Tetragonal GdMnTiSn2 from first principles

GdMnTiSn2 was built from LaMnTiGe2 (I-4m2) by replacing Ge by Sn, then replacing La by Gd.

How was it computed?
Our DFT code relaxed the cell in PBEsol, with our DFT code's soft PAW datasets, plane waves to 420 eV, Gaussian smearing of 0.1 eV. A copy was also relaxed with the machine-learned potential MACE-MPA-0.

Computing times, on virtual CPUs of a shared AMD EPYC server
Method | k-points | One run
PBEsol (our DFT code) | 9×9×9 | 2.4 min on 2 CPUs
mBEEF (VASP) | 9×9×9 | not given
MACE-MPA-0 | n/a | under 1 s on 1 CPU
PBEsol+DMFT (w2dynamics) | 10×10×10 | not given
One run is the wall time to compute the 5-atom cell from scratch, at fixed geometry with those k-points, plus any analysis of its bands, orbitals and charges, which differs between methods. DMFT's k-points and times are for primitive cells, which can have fewer atoms, and one run covers its bands and all the iterations of its loop.

The formation energy's elemental references include antiferromagnetic fcc Mn. PBEsol: Without U the 4f levels lie too near the Fermi level. Bulk GdMnTiSn2 was computed with parallel spins. At its relaxed geometry under PBEsol, the lower of two antiparallel starts ends about 15 meV per magnetic atom lower, so the moment, gap and stability given are not the ground state's.

Where are the atoms?
The crystal is tetragonal (I-4m2). Its primitive cell in extended XYZ format, in Å:
5
Lattice="0 -4.1213 0 -4.1213 0 0 2.0606 -2.0606 -6.244" pbc="T T T"
Ti 0 -2.061 -3.122
Mn -2.061 -4.121 -3.122
Sn -2.061 -2.061 -1.4
Sn 0 -4.121 -4.844
Gd 0 0 0

What does the calculation predict?
Property | Method and value
Formation energy (eV/atom) | MACE-MPA-0 gives −0.332
Volume per atom (Å³) | MACE-MPA-0 gives 22.17
Bulk modulus (GPa) | MACE-MPA-0 gives 70

The hybrid HSE06 in our DFT code has no result, as its electronic state failed the program's own checks. Dynamical mean-field theory (PBEsol+DMFT in w2dynamics; U = 6 eV and J = 0.76 eV on Mn d; U = 3.7 eV and J = 0.57 eV on Ti d; no 4f states) describes the paramagnet at 600 K. Such results depend on U and J. The paramagnet is a bad metal, in which d electrons of Mn scatter too strongly to form quasiparticles, so it has no mass enhancement. It has unscreened d moments of up to 2.6 μB.

What is known of its stability?
At 0 K, MACE-MPA-0 finds no imaginary vibration in a supercell of 20 atoms.